Crystal record: PbCdSnS3 (C2/c)

PbCdSnS3 was built from PbCdSnS3 (Imm2; itself made from PbS by substitution) by rearranging the Sn and Pb atoms into a pattern of space group C2/c.

HSE06: hybrid DFT (VASP), gave the structure
r2SCAN: meta-GGA DFT (VASP), relaxed for itself

Computing times, on virtual CPUs of a shared AMD EPYC server
Method | k-points | One run
HSE06 (VASP) | 2×2×2 | 5.5 min on 6 CPUs
r2SCAN (VASP) | 4×4×4 | 4.4 min on 2 CPUs
mBJ (VASP) | 4×4×4 | 4.7 min on 2 CPUs
MS0 (VASP) | 4×4×4 | 2.8 min on 4 CPUs
HSE12 (VASP) | 2×2×2 | 2.7 min on 8 CPUs
One run is the wall time to compute the 12-atom cell from scratch, at fixed geometry with those k-points, plus any analysis of its bands, orbitals and charges, which differs between methods. Semilocal runs correct the energies, forces and stresses of HSE06 (VASP) for a coarse k-mesh, and a single run's time leaves them out.

A machine-learned potential finds that this structure, once disturbed, distorts and gains at least 23 meV per atom. Spin-orbit coupling is left out of the properties listed below, though the crystal holds Pb. The formation energy's elemental references include the S8 molecule. The HSE06 k-mesh is coarse, which can put its gap about 0.05 eV off.

The crystal is monoclinic (C2/c). Its primitive cell in extended XYZ format, in Å:
12
Lattice="-2.0137 -2.9149 -6.0928 2.0137 2.9149 -6.0928 4.0361 -5.8358 0" pbc="T T T"
S 2.034 -5.796 -6.261
S 2.002 -0.039 -6.261
S 4.034 -2.919 -8.094
S 0.002 -2.916 -8.094
S 4.02 -2.957 -3.834
S 0.016 -2.878 -3.834
Cd 2.018 -2.918 -1.991
Cd 0 0 -8.104
Sn 0 0 -3.969
Sn 2.018 -2.918 -6.127
Pb 2.018 -2.918 -10.148
Pb 0 0 -12.133

At 0 K, the machine-learned potential PET-OMat-S finds it unstable, with imaginary vibration at the zone centre (down to 71i cm⁻¹). In HSE06 another ordering, of space group C2/m, lies 2 meV/atom lower.

Property | Method and value
Band gap (eV) | HSE06 gives 0.68, r2SCAN gives 0.41
Formation energy (eV/atom) | HSE06 gives −0.479, r2SCAN gives −0.576
Volume per atom (Å³) | HSE06 gives 23.88, r2SCAN gives 23.93
Harmonic-mean hole mass (m_e) | r2SCAN gives 0.24

In HSE06 the conduction edge is mainly Cd s and Sn p. Local-orbital LDA in the program SIESTA disagrees on the band gap, giving 0.00 eV. PBEsol in the program GPAW disagrees on the band gap, giving 0.00 eV.